Relaxed structures: HfGeO4

In HfGeO4, one Ge atom in 4 was replaced by Al, Si or In. All runs used one cell of 24 atoms, in which the atoms and the lattice relaxed.

Al substituting for Ge in HfGeO4 (Cmmm), 1 in 4, relaxed in PBE (Quantum ESPRESSO):
{"group": "Immm", "cell": {"a": 6.567, "b": 6.7, "c": 12.342}, "sites": [["Al", "2a", 0, 0, 0], ["Ge", "2c", 0, 0, 0.5], ["Ge", "4i", 0, 0, 0.2476], ["Hf", "4j", 0, 0.5, 0.1259], ["Hf", "4j", 0, 0.5, 0.377], ["O", "4e", 0.2098, 0.5, 0.5], ["O", "4f", 0.2089, 0.5, 0], ["O", "8l", 0, 0.184, 0.3757], ["O", "8l", 0, 0.1856, 0.1279], ["O", "8m", 0.2095, 0.5, 0.2503]]}

Si substituting for Ge in HfGeO4 (Cmmm), 1 in 4, relaxed in PBE (Quantum ESPRESSO):
{"group": "Immm", "cell": {"a": 6.523, "b": 6.672, "c": 12.224}, "sites": [["Ge", "2c", 0, 0, 0.5], ["Ge", "4i", 0, 0, 0.2465], ["Hf", "4j", 0, 0.5, 0.1247], ["Hf", "4j", 0, 0.5, 0.3768], ["O", "4e", 0.2179, 0.5, 0.5], ["O", "4f", 0.2106, 0.5, 0], ["O", "8l", 0, 0.1805, 0.1166], ["O", "8l", 0, 0.1849, 0.3735], ["O", "8m", 0.2092, 0.5, 0.2504], ["Si", "2a", 0, 0, 0]]}

In substituting for Ge in HfGeO4 (Cmmm), 1 in 4, relaxed in PBE (Quantum ESPRESSO):
{"group": "Immm", "cell": {"a": 6.69, "b": 6.745, "c": 12.543}, "sites": [["Ge", "2c", 0, 0, 0.5], ["Ge", "4i", 0, 0, 0.2558], ["Hf", "4j", 0, 0.5, 0.1267], ["Hf", "4j", 0, 0.5, 0.3748], ["In", "2a", 0, 0, 0], ["O", "4e", 0.1922, 0.5, 0.5], ["O", "4f", 0.2046, 0.5, 0], ["O", "8l", 0, 0.1829, 0.3787], ["O", "8l", 0, 0.1931, 0.1449], ["O", "8m", 0.2091, 0.5, 0.2498]]}
